Crystal record: CaZnSe2 (Cmmm)

This crystal was derived from MgSe (P42/mnm) by making a 1 + 1 superlattice of Mg and Zn (001) planes, then replacing Mg by Ca.

How was it computed?
Structure relaxed by HSE06 in the program VASP. Also run on that structure: MGGAC (VASP). Relaxed separately: r2SCAN (VASP) and the machine-learned potential PET-OMAD-S.

Computing times, on virtual CPUs of a shared Intel Xeon server
Method | k-points | One run
HSE06 (VASP) | 4×2×2 | 7.1 min on 2 CPUs
r2SCAN (VASP) | 6×4×4 | 4.3 min on 2 CPUs
MGGAC (VASP) | 6×4×4 | 7.2 min on 1 CPU
PET-OMAD-S | n/a | under 1 s on 1 CPU
One run is the wall time to compute the 8-atom cell from scratch, at fixed geometry with those k-points, plus any analysis of its bands, orbitals and charges, which differs between methods. Semilocal runs correct the energies, forces and stresses of HSE06 (VASP) for a coarse k-mesh, and a single run's time leaves them out.

A machine-learned potential finds that this structure, once disturbed, distorts and gains at least 75 meV per atom. MGGAC is a meta-GGA whose exchange comes from a model hole and depends on the kinetic energy density alone. The HSE06 k-mesh is coarse, which can put its gap about 0.05 eV off.

Where are the atoms?
The crystal is orthorhombic, Cmmm (No. 65), with a = 10.102 Å, b = 11.269 Å, c = 4.286 Å. Its sites are Zn 4g (0.1658, 0, 0); Ca 4j (0, 0.3205, 1/2); Se 4i (0, 0.1633, 0), 4h (0.2970, 0, 1/2). Ca has 4 Se at 2.78 to 2.88 Å; Zn has 4 Se at 2.49 to 2.52 Å.

What does the calculation predict?
Property | HSE06 | r2SCAN | PET-OMAD-S | MGGAC
Band gap (eV) | 2.74 | 2.20 | n/a | 2.84
Formation energy (eV/atom) | −1.326 | −1.339 | −1.117 | n/a
Volume per atom (Å³) | 30.50 | 30.18 | 29.48 | n/a
Harmonic-mean electron mass (m_e) | 0.229 | 0.233 | n/a | 0.267
Harmonic-mean hole mass (m_e) | n/a | 1.05 | n/a | n/a

TASK in the program GPAW has no result, as it didn't converge within the allowed steps.

What is known of its stability?
At 0 K, PBEsol in the program VASP finds it unstable against strain, though local-orbital WC in the program SIESTA finds no imaginary vibration at the zone centre.